Crystal record: V4Fe5Ge (P4/mmm)

This crystal was derived from V4Fe5Ga (P4/mmm) by replacing Ga by Ge.

How was it computed?
PBEsol: plane-wave DFT (VASP), gave the structure
PET-OMat-S: machine-learned potential, relaxed for itself

Computing times, on virtual CPUs of a shared Intel Xeon server
Method | k-points | One run
PBEsol (VASP) | 12×12×3 | not given
OFR2 (VASP) | 12×12×3 | not given
r2SCAN (VASP) | 12×12×3 | not given
PET-OMat-S | n/a | under 1 s on 1 CPU
PBEsol+DMFT (w2dynamics) | 14×14×4 | 17 min on 16 CPUs
One run is the wall time to compute the 10-atom cell from scratch, at fixed geometry with those k-points, plus any analysis of its bands, orbitals and charges, which differs between methods. DMFT's k-points and times are for primitive cells, which can have fewer atoms, and one run covers its bands and all the iterations of its loop.

The anisotropy is the energy with the spins across an axis, as a mean over such directions, less that with them along it. Here that axis is the crystal's main axis of symmetry. It is the spin-orbit part alone, with no dipolar or shape energy, for a perfectly ordered crystal at 0 K, from the magnetic force theorem on a finer k-mesh than the one listed (in the first method, 23×23×5). In tests on 17 metals, PBEsol gave the measured sign for 16, but came within a factor of two for only 10. The spins were started parallel, and another order may lie lower.

What does the calculation predict?
Formation energy (eV/atom): PBEsol gives −0.197, PET-OMat-S gives −0.130
Spin moment per atom (μB): PBEsol gives 0.31
Volume per atom (Å³): PBEsol gives 11.42, PET-OMat-S gives 11.91
Magnetocrystalline anisotropy (positive for an easy axis), in meV/atom: PBEsol gives 0.003

It has no band gap in PBEsol, and the states at the Fermi level are mainly Fe d and V d. Dynamical mean-field theory (PBEsol+DMFT in w2dynamics; U = 6.6 eV and J = 0.82 eV on Fe d; U = 4.9 eV and J = 0.64 eV on V d) describes the paramagnet at 600 K. Such results depend on U and J. The paramagnet is a metal whose quasiparticles are damped, so its mass enhancement is rough. It has a mass enhancement of 1.9 and unscreened d moments of up to 0.8 μB.

What is known of its stability?
At 0 K, PET-OMat-S finds no imaginary vibration in a supercell of 40 atoms.

Where are the atoms?
The crystal is tetragonal (P4/mmm). Its primitive cell in JSON:
{"lattice_angstrom": [[2.8547, 0.0, 0.0], [0.0, 2.8547, 0.0], [0.0, 0.0, 14.0189]], "species": ["V", "V", "V", "V", "Fe", "Fe", "Fe", "Fe", "Fe", "Ge"], "fractional": [[0.0, 0.0, 0.1007], [0.0, 0.0, 0.8993], [0.0, 0.0, 0.3015], [0.0, 0.0, 0.6985], [0.5, 0.5, 0.0], [0.5, 0.5, 0.2017], [0.5, 0.5, 0.7983], [0.5, 0.5, 0.4004], [0.5, 0.5, 0.5996], [0.0, 0.0, 0.5]]}